Relaxed structures: AgPtCu

The amount of Au in AgPtCu was varied, by putting it in place of one Pt atom in cells of 27 and 12 atoms. In each cell the atoms and the lattice relaxed.

Au substituting for Pt in AgPtCu (P3m1), 11.1% Au, relaxed in PBEsol (VASP):
{"group": "R3m", "cell": {"a": 8.244, "c": 19.889}, "sites": [["Ag", "9b", 0.2218, 0.1109, 0.7741], ["Ag", "9b", 0.2219, 0.4437, 0.7731], ["Ag", "9b", 0.2222, 0.1111, 0.4402], ["Au", "3a", 0, 0, 0.2271], ["Cu", "9b", 0.1061, 0.553, 0.9994], ["Cu", "9b", 0.11, 0.555, 0.6655], ["Cu", "9b", 0.1102, 0.2203, 0.6658], ["Pt", "3a", 0, 0, 0.5604], ["Pt", "3a", 0, 0, 0.8943], ["Pt", "18c", 0.0001, 0.3358, 0.2273]]}

Au substituting for Pt in AgPtCu (P3m1), 25% Au, relaxed in PBEsol (VASP):
{"group": "P3m1", "cell": {"a": 5.519, "c": 6.633}, "sites": [["Ag", "1c", "2/3", "1/3", 0.994], ["Ag", "3d", 0.1671, 0.3342, 0.9847], ["Au", "1a", 0, 0, 0.348], ["Cu", "1b", "1/3", "2/3", 0.6604], ["Cu", "3d", 0.3408, 0.1704, 0.6655], ["Pt", "3d", 0.0004, 0.5002, 0.349]]}
